Relaxed structures: TiMo2TaS8

In TiMo2TaS8, every S atom was replaced by O, Se or Te. Each began in the structure of TiMo2TaS8, and the atoms and the lattice relaxed within its symmetry.

TiMo2TaS8 (P-6m2), relaxed in vdW-DF3-opt1 (Quantum ESPRESSO):
{"group": "P-6m2", "cell": {"a": 3.231, "c": 24.232}, "sites": [["Mo", "2h", "1/3", "2/3", 0.2517], ["S", "2h", "1/3", "2/3", 0.0656], ["S", "2h", "1/3", "2/3", 0.4372], ["S", "2i", "2/3", "1/3", 0.1881], ["S", "2i", "2/3", "1/3", 0.3152], ["Ta", "1e", "2/3", "1/3", 0], ["Ti", "1f", "2/3", "1/3", 0.5]]}

TiMo2TaO8 (P-6m2), spin-polarized, unstable to distortion according to a learned potential, relaxed in rev-vdW-DF2 (VASP):
{"group": "P-6m2", "cell": {"a": 2.872, "c": 19.62}, "sites": [["Mo", "2h", "1/3", "2/3", 0.2526], ["O", "2h", "1/3", "2/3", 0.0619], ["O", "2h", "1/3", "2/3", 0.4426], ["O", "2i", "2/3", "1/3", 0.191], ["O", "2i", "2/3", "1/3", 0.314], ["Ta", "1e", "2/3", "1/3", 0], ["Ti", "1f", "2/3", "1/3", 0.5]]}

TiMo2TaSe8 (P-6m2), relaxed in rev-vdW-DF2 (VASP):
{"group": "P-6m2", "cell": {"a": 3.381, "c": 25.769}, "sites": [["Mo", "2h", "1/3", "2/3", 0.2514], ["Se", "2h", "1/3", "2/3", 0.0662], ["Se", "2h", "1/3", "2/3", 0.4363], ["Se", "2i", "2/3", "1/3", 0.1874], ["Se", "2i", "2/3", "1/3", 0.3154], ["Ta", "1e", "2/3", "1/3", 0], ["Ti", "1f", "2/3", "1/3", 0.5]]}

TiMo2TaTe8 (P-6m2), relaxed in rev-vdW-DF2 (VASP):
{"group": "P-6m2", "cell": {"a": 3.616, "c": 27.611}, "sites": [["Mo", "2h", "1/3", "2/3", 0.2508], ["Ta", "1e", "2/3", "1/3", 0], ["Te", "2h", "1/3", "2/3", 0.0672], ["Te", "2h", "1/3", "2/3", 0.4345], ["Te", "2i", "2/3", "1/3", 0.1862], ["Te", "2i", "2/3", "1/3", 0.3154], ["Ti", "1f", "2/3", "1/3", 0.5]]}

TiMo2TaTe8 (P-6m2), relaxed in vdW-DF3-opt1 (Quantum ESPRESSO):
{"group": "P-6m2", "cell": {"a": 3.612, "c": 27.436}, "sites": [["Mo", "2h", "1/3", "2/3", 0.2511], ["Ta", "1e", "2/3", "1/3", 0], ["Te", "2h", "1/3", "2/3", 0.0674], ["Te", "2h", "1/3", "2/3", 0.4344], ["Te", "2i", "2/3", "1/3", 0.1861], ["Te", "2i", "2/3", "1/3", 0.316], ["Ti", "1f", "2/3", "1/3", 0.5]]}

TiMo2TaSe8 (P-6m2), held on the lattice of TiMo2TaS8, relaxed in r2SCAN+rVV10 (VASP):
{"group": "P-6m2", "cell": {"a": 3.252, "c": 24.584}, "sites": [["Mo", "2h", "1/3", "2/3", 0.2515], ["Se", "2h", "1/3", "2/3", 0.0698], ["Se", "2h", "1/3", "2/3", 0.4333], ["Se", "2i", "2/3", "1/3", 0.1839], ["Se", "2i", "2/3", "1/3", 0.319], ["Ta", "1e", "2/3", "1/3", 0], ["Ti", "1f", "2/3", "1/3", 0.5]]}

TiMo2TaSe8 (P-6m2), held on the lattice of TiMo2TaS8, relaxed in rev-vdW-DF2 (VASP):
{"group": "P-6m2", "cell": {"a": 3.243, "c": 24.375}, "sites": [["Mo", "2h", "1/3", "2/3", 0.2514], ["Se", "2h", "1/3", "2/3", 0.0712], ["Se", "2h", "1/3", "2/3", 0.4321], ["Se", "2i", "2/3", "1/3", 0.1826], ["Se", "2i", "2/3", "1/3", 0.3203], ["Ta", "1e", "2/3", "1/3", 0], ["Ti", "1f", "2/3", "1/3", 0.5]]}
